Relaxed structures: HfZrSe2Te2

Biaxial strain was applied to HfZrSe2Te2 in the (0001) plane. Positive strain is tensile. Indices refer to the conventional cell of the ordered crystal (P-3m1). The atoms and the rest of the lattice relaxed, so that the only stress is the imposed one.

HfZrSe2Te2 (P-3m1), relaxed in rev-vdW-DF2 (Quantum ESPRESSO):
{"group": "P-3m1", "cell": {"a": 3.832, "c": 12.942}, "sites": [["Hf", "1b", 0, 0, 0.5], ["Se", "2d", "1/3", "2/3", 0.1212], ["Te", "2d", "1/3", "2/3", 0.6409], ["Zr", "1a", 0, 0, 0]]}

HfZrSe2Te2 (P-3m1), -1.5% biaxial strain in the (0001) plane, relaxed in r2SCAN+D3(BJ) (VASP):
{"group": "P-3m1", "cell": {"a": 3.806, "c": 13.056}, "sites": [["Hf", "1b", 0, 0, 0.5], ["Se", "2d", "1/3", "2/3", 0.1197], ["Te", "2d", "1/3", "2/3", 0.6391], ["Zr", "1a", 0, 0, 0]]}

HfZrSe2Te2 (P-3m1), -1.5% biaxial strain in the (0001) plane, relaxed in rev-vdW-DF2 (Quantum ESPRESSO):
{"group": "P-3m1", "cell": {"a": 3.776, "c": 13.016}, "sites": [["Hf", "1b", 0, 0, 0.5], ["Se", "2d", "1/3", "2/3", 0.1225], ["Te", "2d", "1/3", "2/3", 0.6419], ["Zr", "1a", 0, 0, 0]]}

HfZrSe2Te2 (P-3m1), +1.5% biaxial strain in the (0001) plane, relaxed in r2SCAN+D3(BJ) (VASP):
{"group": "P-3m1", "cell": {"a": 3.922, "c": 12.865}, "sites": [["Hf", "1b", 0, 0, 0.5], ["Se", "2d", "1/3", "2/3", 0.1172], ["Te", "2d", "1/3", "2/3", 0.6369], ["Zr", "1a", 0, 0, 0]]}

HfZrSe2Te2 (P-3m1), +1.5% biaxial strain in the (0001) plane, relaxed in rev-vdW-DF2 (Quantum ESPRESSO):
{"group": "P-3m1", "cell": {"a": 3.891, "c": 12.852}, "sites": [["Hf", "1b", 0, 0, 0.5], ["Se", "2d", "1/3", "2/3", 0.1199], ["Te", "2d", "1/3", "2/3", 0.6399], ["Zr", "1a", 0, 0, 0]]}

HfZrSe2Te2 (P-3m1), +3% biaxial strain in the (0001) plane, relaxed in r2SCAN+D3(BJ) (VASP):
{"group": "P-3m1", "cell": {"a": 3.98, "c": 12.768}, "sites": [["Hf", "1b", 0, 0, 0.5], ["Se", "2d", "1/3", "2/3", 0.1159], ["Te", "2d", "1/3", "2/3", 0.636], ["Zr", "1a", 0, 0, 0]]}

HfZrSe2Te2 (P-3m1), +3% biaxial strain in the (0001) plane, relaxed in rev-vdW-DF2 (Quantum ESPRESSO):
{"group": "P-3m1", "cell": {"a": 3.948, "c": 12.752}, "sites": [["Hf", "1b", 0, 0, 0.5], ["Se", "2d", "1/3", "2/3", 0.1187], ["Te", "2d", "1/3", "2/3", 0.6388], ["Zr", "1a", 0, 0, 0]]}

HfZrSe2Te2 (P-3m1), +3% biaxial strain in the (0001) plane, other dimensions held, relaxed in r2SCAN+D3(BJ) (VASP):
{"group": "P-3m1", "cell": {"a": 3.98, "c": 12.96}, "sites": [["Hf", "1b", 0, 0, 0.5], ["Se", "2d", "1/3", "2/3", 0.1145], ["Te", "2d", "1/3", "2/3", 0.6343], ["Zr", "1a", 0, 0, 0]]}

HfZrSe2Te2 (P-3m1), +3% biaxial strain in the (0001) plane, other dimensions held, relaxed in rev-vdW-DF2 (Quantum ESPRESSO):
{"group": "P-3m1", "cell": {"a": 3.948, "c": 12.94}, "sites": [["Hf", "1b", 0, 0, 0.5], ["Se", "2d", "1/3", "2/3", 0.1172], ["Te", "2d", "1/3", "2/3", 0.6371], ["Zr", "1a", 0, 0, 0]]}
